Relaxed structures: B6As5Sb

One point defect at a time was put into B6As5Sb: B vacancy (site 5 of 6); As vacancy (site 1 of 5); As vacancy (site 4 of 5). The perfect cell has 48 atoms. Its lattice was held, and the atoms relaxed.

A neutral B vacancy (site 5 of 6) in B6As5Sb (Pm), 48-atom cell, relaxed in r2SCAN:
47
Lattice="-5.9686 6.8749 -0.0004 -5.9686 -6.8749 -0.0004 5.9692 0 8.4235" pbc="T T T"
As -5.96 0.025 0.008
As -8.949 1.719 0.039
As -5.96 3.412 0.008
B -5.874 -3.443 1.972
B -3.069 -1.716 2.049
B 0.094 0.006 1.972
B -3.067 1.719 2.05
B -3.069 5.154 2.049
B -3.052 -5.156 2.146
B -5.882 0.033 2.107
B -5.882 3.404 2.107
As -4.005 -3.428 2.783
Sb -6.961 -1.734 2.805
Sb -0.993 -1.703 2.806
As -3.968 -0.003 2.799
As 1.964 -0.01 2.783
Sb -0.989 1.719 2.798
As -3.968 3.44 2.799
Sb -6.966 1.719 3.14
B -4.017 -3.402 4.9
B -3.93 0 4.916
B 1.952 -0.035 4.901
B -3.93 3.437 4.916
B -1.012 -1.698 5.038
B -0.988 1.719 5.039
B -1.012 5.135 5.038
As -4.906 1.719 5.537
As -2.036 -3.408 5.563
As -4.985 -1.704 5.626
As 0.984 -1.734 5.626
As 1.005 1.719 5.62
As -2.036 6.845 5.563
As -1.979 0.011 5.687
As -1.979 3.427 5.687
B -4.961 1.719 7.637
B -1.996 -3.454 7.682
B -4.965 -1.727 7.697
B 1.004 -1.71 7.698
B 3.972 0.016 7.683
B 1.003 1.719 7.698
B -1.995 0.006 7.768
B -1.995 3.432 7.768
As 0.015 -3.445 8.337
As -5.954 0.008 8.337
As -3.002 -1.725 8.401
As 2.967 -1.712 8.401
As 2.971 1.719 8.392

A neutral B vacancy (site 5 of 6) in B6As5Sb (Pm), 48-atom cell, relaxed in PBEsol:
47
Lattice="-5.9403 6.852 0.0018 -5.9403 -6.852 0.0018 5.9378 0 8.3919" pbc="T T T"
As -5.931 0.023 0.002
As -8.91 1.713 0.038
As -5.931 3.403 0.002
B -5.845 -3.43 1.968
B -3.058 -1.71 2.045
B 0.095 0.004 1.966
B -3.057 1.713 2.046
B -3.058 5.136 2.045
B -3.038 -5.139 2.13
B -5.856 0.035 2.089
B -5.856 3.39 2.089
As -3.982 -3.417 2.778
Sb -6.93 -1.725 2.801
Sb -0.99 -1.701 2.799
As -3.952 -0.001 2.793
Sb -0.986 1.713 2.792
As -3.952 3.427 2.793
As -3.982 6.843 2.778
Sb -6.937 1.713 3.114
B -3.994 -3.398 4.884
B -3.92 0 4.899
B 1.947 -0.028 4.883
B -3.92 3.426 4.899
B -1.007 -1.699 5.024
B -0.987 1.713 5.024
B -1.007 5.125 5.024
As -4.91 1.713 5.524
As -2.017 -3.417 5.553
As -4.957 -1.699 5.606
As 0.983 -1.727 5.604
As 1.001 1.713 5.598
As -2.017 6.843 5.553
As -1.977 0.008 5.667
As -1.977 3.418 5.667
B -4.939 1.713 7.615
B -1.989 -3.442 7.663
B -4.943 -1.723 7.671
B 0.997 -1.703 7.669
B -1.99 0.004 7.742
B 3.951 0.016 7.661
B 0.997 1.713 7.668
B -1.99 3.422 7.742
As 0.013 -3.433 8.308
As -5.927 0.007 8.31
As -2.99 -1.721 8.374
As 2.95 -1.705 8.372
As 2.955 1.713 8.366

A neutral As vacancy (site 1 of 5) in B6As5Sb (Pm), 48-atom cell, spin-polarized, relaxed in r2SCAN:
47
Lattice="-5.9686 6.8749 -0.0004 -5.9686 -6.8749 -0.0004 5.9692 0 8.4235" pbc="T T T"
As -9.001 -1.722 0.008
As -2.992 -1.719 0.019
As -9.001 1.722 0.008
As -2.992 1.719 0.019
B -5.864 -3.446 2.021
B -5.841 0 2.019
B 0.098 0 2.021
B -5.864 3.446 2.021
B -3.075 -5.159 2.073
B -3.06 -1.723 2.08
B -3.06 1.723 2.08
B -3.075 5.159 2.073
As -3.981 -3.44 2.793
Sb -6.944 -1.704 2.755
Sb -0.984 -1.718 2.822
As -3.985 0 2.76
As 1.982 0 2.799
Sb -6.944 1.704 2.755
Sb -0.984 1.718 2.822
As -3.981 3.44 2.793
B -3.983 -3.438 4.907
B -3.984 0 4.891
B 1.988 0 4.92
B -3.983 3.438 4.907
B -0.994 -5.157 5.018
B -0.994 5.157 5.018
B -0.997 -1.716 5.06
B -0.997 1.716 5.06
As -4.966 -1.719 5.616
As -4.966 1.719 5.616
As -2.004 -3.441 5.676
As 1 -1.704 5.652
As -2.002 0 5.701
As 3.971 0 5.668
As 1 1.704 5.652
As -2.004 3.441 5.676
B 1.122 -1.887 7.661
B -4.981 -1.721 7.685
B -2.243 0 7.707
B -4.981 1.721 7.685
B 1.122 1.887 7.661
B -1.999 -3.423 7.756
B 3.968 0 7.753
B -1.999 3.423 7.756
As 0.015 -3.421 8.392
As -5.954 0 8.383
As 0.015 3.421 8.392

A neutral As vacancy (site 1 of 5) in B6As5Sb (Pm), 48-atom cell, spin-polarized, relaxed in PBEsol:
47
Lattice="-5.9403 6.852 0.0018 -5.9403 -6.852 0.0018 5.9378 0 8.3919" pbc="T T T"
As -8.957 -1.718 0.008
As -2.982 -1.707 0.027
As -8.957 1.718 0.008
As -2.982 1.707 0.027
B -5.791 0 1.938
B -5.833 -3.436 2.016
B 0.099 0 2.013
B -5.833 3.436 2.016
B -3.058 -5.143 2.065
B -3.043 -1.719 2.081
B -3.043 1.719 2.081
B -3.058 5.143 2.065
Sb -6.901 -1.686 2.735
As -3.966 0 2.749
Sb -6.901 1.686 2.735
As -3.958 -3.432 2.791
Sb -0.977 -1.713 2.818
As -9.904 0 2.793
Sb -0.977 1.713 2.818
As -3.958 3.432 2.791
B -3.967 -3.433 4.898
B -3.969 0 4.875
B 1.976 0 4.9
B -3.967 3.433 4.898
B -0.99 -5.145 4.997
B -0.996 -1.711 5.046
B -0.996 1.711 5.046
B -0.99 5.145 4.997
As -4.943 -1.715 5.596
As 0.989 -1.689 5.642
As 3.949 0 5.647
As -4.943 1.715 5.596
As 0.989 1.689 5.642
As -1.998 -3.434 5.655
As -1.996 0 5.678
As -1.998 3.434 5.655
B -1.999 -3.417 7.731
B 1.087 -1.829 7.661
B -4.962 -1.721 7.659
B -2.225 0 7.675
B 3.948 0 7.73
B -4.962 1.721 7.659
B 1.087 1.829 7.661
B -1.999 3.417 7.731
As 0.005 -3.403 8.364
As -5.929 0 8.354
As 0.005 3.403 8.364

A neutral As vacancy (site 4 of 5) in B6As5Sb (Pm), 48-atom cell, spin-polarized, relaxed in r2SCAN:
47
Lattice="-5.9686 6.8749 -0.0004 -5.9686 -6.8749 -0.0004 5.9692 0 8.4235" pbc="T T T"
As -8.97 -1.707 0.014
As -3.002 -1.731 0.014
As -3.004 1.719 0.01
B -5.883 -3.437 2.018
B -5.866 -0.003 2.014
B 0.086 0 2.019
B -5.866 3.44 2.014
B -3.097 -5.156 2.128
B -3.075 -1.72 2.077
B -3.076 1.719 2.077
B -3.075 5.158 2.077
Sb -6.98 1.719 2.75
As -3.993 -3.445 2.766
Sb -6.962 -1.715 2.805
Sb -0.993 -1.722 2.806
As -9.962 0.007 2.765
As -3.987 0.001 2.797
Sb -0.995 1.719 2.814
As -3.987 3.437 2.797
B -3.985 -3.435 4.9
B -3.983 0 4.917
B 1.983 -0.002 4.901
B -3.983 3.438 4.917
B -1 -5.156 5.015
B -0.993 -1.721 5.039
B -0.993 5.159 5.039
B -0.992 1.719 5.051
As -4.964 -1.718 5.626
As 1.005 -1.72 5.627
As -4.954 1.719 5.635
As 1.01 1.719 5.62
As -2.005 -3.438 5.673
As -2.008 0.012 5.696
As 3.964 0.001 5.673
As -2.008 3.426 5.696
B 0.82 -5.156 7.651
B -4.941 -1.703 7.689
B 1.028 -1.735 7.69
B -1.888 -0.176 7.713
B 1.015 1.719 7.685
B -1.888 3.614 7.713
B -2.01 -3.442 7.759
B 3.959 0.005 7.759
As 0.02 -3.439 8.388
As -5.948 0.002 8.388
As 0.039 -0.007 8.382
As 0.039 3.444 8.382

A neutral As vacancy (site 4 of 5) in B6As5Sb (Pm), 48-atom cell, spin-polarized, relaxed in PBEsol:
47
Lattice="-5.9403 6.852 0.0018 -5.9403 -6.852 0.0018 5.9378 0 8.3919" pbc="T T T"
As -8.929 -1.698 0.016
As -2.989 -1.728 0.015
As -2.988 1.713 0.01
B -5.856 -3.424 2.01
B -5.838 -0.003 2.009
B 0.084 -0.001 2.008
B -5.838 3.429 2.009
B -3.08 -5.139 2.097
B -3.063 -1.712 2.07
B -3.064 1.713 2.071
B -3.063 5.138 2.07
As -3.972 -3.434 2.75
Sb -6.948 1.713 2.745
Sb -6.931 -1.709 2.801
Sb -0.991 -1.717 2.8
As -9.912 0.008 2.752
As -3.967 0.001 2.791
Sb -0.991 1.713 2.805
As -3.967 3.425 2.791
B -3.965 -3.428 4.881
B -3.965 -0.001 4.899
B 1.976 0.002 4.879
B -3.965 3.427 4.899
B -0.995 -5.139 5.01
B -0.993 -1.711 5.027
B -0.991 1.713 5.034
B -0.993 5.137 5.027
As -4.941 -1.715 5.605
As 0.999 -1.711 5.604
As -4.922 1.713 5.619
As 1.005 1.713 5.597
As -1.997 -3.425 5.654
As -2.005 0.016 5.681
As 3.943 -0.001 5.653
As -2.005 3.41 5.681
B 0.85 -5.139 7.635
B -2.002 -3.429 7.734
B -4.925 -1.704 7.664
B 1.016 -1.722 7.662
B -1.906 -0.141 7.701
B 3.939 0.003 7.732
B 1.007 1.713 7.658
B -1.906 3.567 7.701
As 0.022 -3.426 8.355
As -5.918 0 8.357
As 0.027 0 8.351
As 0.027 3.426 8.351
